Relaxed structures: CdIn2Te4

Hydrostatic pressure was applied to CdIn2Te4. The atoms and the lattice relaxed at each pressure.

CdIn2Te4 (I-4), relaxed in r2SCAN (our DFT code):
{"group": "I-4", "cell": {"a": 6.362, "c": 12.578}, "sites": [["Cd", "2a", 0, 0, 0], ["In", "2b", 0, 0, 0.5], ["In", "2d", 0, 0.5, 0.75], ["Te", "8g", 0.2272, 0.2679, 0.3638]]}

CdIn2Te4 (I-4), relaxed in vdW-DF3-opt2 (Quantum ESPRESSO):
{"group": "I-4", "cell": {"a": 6.28, "c": 12.512}, "sites": [["Cd", "2a", 0, 0, 0], ["In", "2b", 0, 0, 0.5], ["In", "2d", 0, 0.5, 0.75], ["Te", "8g", 0.2207, 0.2763, 0.3613]]}

CdIn2Te4 (I-4), at 1 GPa, relaxed in r2SCAN (our DFT code):
{"group": "I-4", "cell": {"a": 6.279, "c": 12.452}, "sites": [["Cd", "2a", 0, 0, 0], ["In", "2b", 0, 0, 0.5], ["In", "2d", 0, 0.5, 0.75], ["Te", "8g", 0.2233, 0.2724, 0.3623]]}

CdIn2Te4 (I-4), at 1 GPa, relaxed in PBEsol (our DFT code):
{"group": "I-4", "cell": {"a": 6.157, "c": 12.304}, "sites": [["Cd", "2a", 0, 0, 0], ["In", "2b", 0, 0, 0.5], ["In", "2d", 0, 0.5, 0.75], ["Te", "8g", 0.2162, 0.2818, 0.3594]]}

CdIn2Te4 (I-4), at 1 GPa, relaxed in vdW-DF3-opt2 (Quantum ESPRESSO):
{"group": "I-4", "cell": {"a": 6.205, "c": 12.392}, "sites": [["Cd", "2a", 0, 0, 0], ["In", "2b", 0, 0, 0.5], ["In", "2d", 0, 0.5, 0.75], ["Te", "8g", 0.2173, 0.2801, 0.36]]}

CdIn2Te4 (I-4), at 2 GPa, relaxed in r2SCAN (our DFT code):
{"group": "I-4", "cell": {"a": 6.212, "c": 12.346}, "sites": [["Cd", "2a", 0, 0, 0], ["In", "2b", 0, 0, 0.5], ["In", "2d", 0, 0.5, 0.75], ["Te", "8g", 0.2203, 0.2759, 0.361]]}

CdIn2Te4 (I-4), at 2 GPa, relaxed in PBEsol (our DFT code):
{"group": "I-4", "cell": {"a": 6.094, "c": 12.207}, "sites": [["Cd", "2a", 0, 0, 0], ["In", "2b", 0, 0, 0.5], ["In", "2d", 0, 0.5, 0.75], ["Te", "8g", 0.2134, 0.285, 0.3583]]}

CdIn2Te4 (I-4), at 2 GPa, relaxed in vdW-DF3-opt2 (Quantum ESPRESSO):
{"group": "I-4", "cell": {"a": 6.142, "c": 12.291}, "sites": [["Cd", "2a", 0, 0, 0], ["In", "2b", 0, 0, 0.5], ["In", "2d", 0, 0.5, 0.75], ["Te", "8g", 0.2147, 0.2832, 0.359]]}

CdIn2Te4 (I-4), at 3 GPa, relaxed in r2SCAN (our DFT code):
{"group": "I-4", "cell": {"a": 6.154, "c": 12.255}, "sites": [["Cd", "2a", 0, 0, 0], ["In", "2b", 0, 0, 0.5], ["In", "2d", 0, 0.5, 0.75], ["Te", "8g", 0.2178, 0.2788, 0.3601]]}

CdIn2Te4 (I-4), at 3 GPa, relaxed in PBEsol (our DFT code):
{"group": "I-4", "cell": {"a": 6.043, "c": 12.118}, "sites": [["Cd", "2a", 0, 0, 0], ["In", "2b", 0, 0, 0.5], ["In", "2d", 0, 0.5, 0.75], ["Te", "8g", 0.2112, 0.2876, 0.3575]]}

CdIn2Te4 (I-4), at 3 GPa, relaxed in vdW-DF3-opt2 (Quantum ESPRESSO):
{"group": "I-4", "cell": {"a": 6.089, "c": 12.201}, "sites": [["Cd", "2a", 0, 0, 0], ["In", "2b", 0, 0, 0.5], ["In", "2d", 0, 0.5, 0.75], ["Te", "8g", 0.2126, 0.2857, 0.3582]]}

CdIn2Te4 (I-4), at 4 GPa, relaxed in r2SCAN (our DFT code):
{"group": "I-4", "cell": {"a": 6.103, "c": 12.174}, "sites": [["Cd", "2a", 0, 0, 0], ["In", "2b", 0, 0, 0.5], ["In", "2d", 0, 0.5, 0.75], ["Te", "8g", 0.2157, 0.2812, 0.3592]]}

CdIn2Te4 (I-4), at 4 GPa, relaxed in PBEsol (our DFT code):
{"group": "I-4", "cell": {"a": 5.999, "c": 12.039}, "sites": [["Cd", "2a", 0, 0, 0], ["In", "2b", 0, 0, 0.5], ["In", "2d", 0, 0.5, 0.75], ["Te", "8g", 0.2095, 0.2896, 0.3568]]}

CdIn2Te4 (I-4), at 4 GPa, relaxed in vdW-DF3-opt2 (Quantum ESPRESSO):
{"group": "I-4", "cell": {"a": 6.043, "c": 12.119}, "sites": [["Cd", "2a", 0, 0, 0], ["In", "2b", 0, 0, 0.5], ["In", "2d", 0, 0.5, 0.75], ["Te", "8g", 0.2109, 0.2877, 0.3575]]}
